Relaxed structures: ZrSe2

The crystal structure of ZrSe2 was changed from P42/nmc to Fm-3m, octahedral (1T) or pyrite. The composition was held, and the atoms and the lattice relaxed within each structure's symmetry.

ZrSe2 (Fm-3m), unstable to distortion according to a learned potential, relaxed in PBE+D3(BJ) (VASP):
{"group": "Fm-3m", "cell": {"a": 6.525}, "sites": [["Se", "8c", 0.25, 0.25, 0.25], ["Zr", "4a", 0, 0, 0]]}
